Relaxed structures: La2Ni2Zn

In La2Ni2Zn, every Ni atom was replaced by Cu, Ru or Ir. Each began in the structure of La2Ni2Zn, and the atoms and the lattice relaxed within its symmetry.

La2Ni2Zn (Immm), relaxed in r2SCAN+rVV10:
{"group": "Immm", "cell": {"a": 4.38, "b": 5.441, "c": 8.39}, "sites": [["La", "4i", 0, 0, 0.3033], ["Ni", "4g", 0, 0.2488, 0], ["Zn", "2b", 0, 0.5, 0.5]]}

La2Cu2Zn (Immm), relaxed in r2SCAN+rVV10:
{"group": "Immm", "cell": {"a": 4.363, "b": 5.269, "c": 9.308}, "sites": [["Cu", "4g", 0, 0.2491, 0], ["La", "4i", 0, 0, 0.3068], ["Zn", "2b", 0, 0.5, 0.5]]}

La2Ru2Zn (Immm), relaxed in r2SCAN+rVV10:
{"group": "Immm", "cell": {"a": 4.201, "b": 5.966, "c": 8.404}, "sites": [["La", "4i", 0, 0, 0.2946], ["Ru", "4g", 0, 0.256, 0], ["Zn", "2b", 0, 0.5, 0.5]]}

La2Ir2Zn (Immm), relaxed in r2SCAN+rVV10:
{"group": "Immm", "cell": {"a": 4.285, "b": 5.909, "c": 8.578}, "sites": [["Ir", "4g", 0, 0.2514, 0], ["La", "4i", 0, 0, 0.3042], ["Zn", "2b", 0, 0.5, 0.5]]}

La2Ir2Zn (Immm), held on the lattice of La2Ni2Zn, relaxed in r2SCAN:
{"group": "Immm", "cell": {"a": 4.402, "b": 5.48, "c": 8.43}, "sites": [["Ir", "4g", 0, 0.2486, 0], ["La", "4i", 0, 0, 0.306], ["Zn", "2b", 0, 0.5, 0.5]]}

La2Ir2Zn (Immm), held on the lattice of La2Ni2Zn, relaxed in PBEsol:
{"group": "Immm", "cell": {"a": 4.324, "b": 5.402, "c": 8.37}, "sites": [["Ir", "4g", 0, 0.2526, 0], ["La", "4i", 0, 0, 0.3037], ["Zn", "2b", 0, 0.5, 0.5]]}

La2Ir2Zn (Immm), held on the lattice of La2Ni2Zn, relaxed in r2SCAN+rVV10:
{"group": "Immm", "cell": {"a": 4.381, "b": 5.441, "c": 8.389}, "sites": [["Ir", "4g", 0, 0.2493, 0], ["La", "4i", 0, 0, 0.3057], ["Zn", "2b", 0, 0.5, 0.5]]}
